Relaxed structures: Sc4Al3N7

The amount of Zn in Sc4Al3N7 was varied, by putting it in place of one Al atom (site 2 of 2) in cells of 42 and 28 atoms. In each cell the atoms and the lattice relaxed.

Sc4Al3N7 (R-3m), relaxed in PBEsol (VASP):
{"group": "R-3m", "cell": {"a": 3.048, "c": 52.03}, "sites": [["Al", "3a", 0, 0, 0], ["Al", "6c", 0, 0, 0.1444], ["N", "3b", 0, 0, 0.5], ["N", "6c", 0, 0, 0.0722], ["N", "6c", 0, 0, 0.2105], ["N", "6c", 0, 0, 0.355], ["Sc", "6c", 0, 0, 0.2864], ["Sc", "6c", 0, 0, 0.4309]]}

Zn substituting for Al (site 2 of 2) in Sc4Al3N7 (R-3m), 11.1% Zn, spin-polarized, relaxed in r2SCAN (VASP):
42
Lattice="-0.0001 5.325 -0.0002 4.6114 2.6624 -0.0005 -1.5358 -0.8867 -17.4113" pbc="T T T"
N 1.538 0.889 -16.287
N 0.001 3.551 -16.287
N 3.076 3.55 -16.287
Sc 0.001 0.001 -14.957
Sc 1.538 2.663 -14.957
Sc 3.075 5.326 -14.954
N -0.001 1.776 -13.644
N 1.539 4.438 -13.644
N 3.075 7.099 -13.644
Sc 1.535 0.89 -12.301
Sc 3.075 3.546 -12.301
Sc 0.005 3.553 -12.301
N 0 0 -11.025
N 1.537 2.663 -11.025
N 3.075 5.325 -10.967
Al -0.018 1.786 -9.841
Al 1.556 4.449 -9.841
Al 3.075 7.079 -9.842
N 1.455 0.937 -8.759
N 3.076 3.454 -8.759
N 0.085 3.599 -8.759
Al 0.001 0.001 -7.565
Al 1.538 2.663 -7.565
Zn 3.075 5.325 -7.49
N 0.069 1.736 -6.387
N 3.075 1.855 -6.388
N 1.469 4.398 -6.387
Sc -0.01 3.544 -5.118
Sc 3.074 3.562 -5.118
Sc 1.547 6.206 -5.118
N 0 0 -3.758
N 1.538 2.663 -3.759
N 3.075 5.325 -3.765
Sc 0.003 1.773 -2.457
Sc 3.074 1.779 -2.457
Sc 1.534 4.436 -2.457
N -0.001 3.55 -1.12
N 3.074 3.551 -1.121
N 1.538 6.212 -1.121
Al 0 0 0.002
Al 1.537 2.663 0.001
Al 3.074 5.325 -0.001

Zn substituting for Al (site 2 of 2) in Sc4Al3N7 (R-3m), 11.1% Zn, spin-polarized, relaxed in PBEsol (VASP):
42
Lattice="-0.0002 5.3061 -0.0002 4.5949 2.6529 -0.0005 -1.5302 -0.8835 -17.3119" pbc="T T T"
Al -1.53 -0.884 -17.31
Al 0.001 1.77 -17.31
N 1.533 0.885 -16.186
N 0.001 3.538 -16.186
N 3.065 3.538 -16.186
Sc 0.001 0.001 -14.871
Sc 1.533 2.654 -14.871
Sc 3.064 5.307 -14.867
N -0.001 1.77 -13.569
N 1.533 4.423 -13.57
N 3.064 7.074 -13.57
Sc 1.529 0.887 -12.238
Sc 0.005 3.54 -12.239
Sc 3.064 3.533 -12.239
N 0 0 -10.975
N 1.532 2.653 -10.975
N 3.064 5.306 -10.923
Al -0.02 1.781 -9.794
Al 1.552 4.434 -9.794
Al 3.064 7.052 -9.794
N 1.453 0.931 -8.708
N 3.065 3.446 -8.708
N 0.081 3.584 -8.708
Al 0.001 0 -7.513
Al 1.532 2.654 -7.513
Zn 3.064 5.306 -7.441
N 0.067 1.731 -6.336
N 3.064 1.846 -6.337
N 1.466 4.384 -6.336
Sc -0.011 3.531 -5.083
Sc 3.063 3.551 -5.082
Sc 1.543 6.184 -5.082
N 0.001 0 -3.733
N 1.532 2.653 -3.734
N 3.064 5.306 -3.74
Sc 0.004 1.767 -2.444
Sc 3.063 1.773 -2.445
Sc 1.528 4.42 -2.444
N -0.001 3.537 -1.121
N 3.063 3.538 -1.122
N 1.532 6.19 -1.122
Al 3.063 5.306 -0.001

Zn substituting for Al (site 2 of 2) in Sc4Al3N7 (R-3m), 16.7% Zn, spin-polarized, relaxed in r2SCAN (VASP):
28
Lattice="1.5408 2.6688 0 -1.5408 2.6688 0 0 1.7792 34.8196" pbc="T T T"
N 0 1.779 1.114
Sc 0 3.558 2.44
N 0 5.338 3.758
Sc 0 1.779 5.089
N 0 3.558 6.383
Al 0 5.338 7.562
N 0 1.779 8.492
Zn 0 3.558 9.931
N 0 5.338 11.076
Sc 0 1.779 12.305
N 0 3.558 13.67
Sc 0 5.338 14.966
N 0 1.779 16.311
Al 0 3.558 17.42
N 0 5.338 18.558
Sc 0 1.779 19.869
N 0 3.558 21.202
Sc 0 5.338 22.517
N 0 1.779 23.85
Al 0 3.558 24.961
N 0 5.338 26.123
Al 0 1.779 27.273
N 0 3.558 28.395
Sc 0 5.338 29.717
N 0 1.779 31.041
Sc 0 3.558 32.365
N 0 5.338 33.686
Al 0 1.779 34.812

Zn substituting for Al (site 2 of 2) in Sc4Al3N7 (R-3m), 16.7% Zn, spin-polarized, relaxed in PBEsol (VASP):
28
Lattice="1.5339 2.6567 0 -1.5339 2.6567 0 0 1.7712 34.6597" pbc="T T T"
N 0 1.771 1.108
Sc 0 3.542 2.428
N 0 5.313 3.726
Sc 0 1.771 5.058
N 0 3.542 6.328
Al 0 5.313 7.519
N 0 1.771 8.479
Zn 0 3.542 9.875
N 0 5.313 11.051
Sc 0 1.771 12.255
N 0 3.542 13.619
Sc 0 5.313 14.9
N 0 1.771 16.234
Al 0 3.542 17.345
N 0 5.313 18.483
Sc 0 1.771 19.782
N 0 3.542 21.103
Sc 0 5.313 22.407
N 0 1.771 23.725
Al 0 3.542 24.839
N 0 5.313 26.001
Al 0 1.771 27.157
N 0 3.542 28.276
Sc 0 5.313 29.589
N 0 1.771 30.898
Sc 0 3.542 32.214
N 0 5.313 33.518
Al 0 1.771 34.65
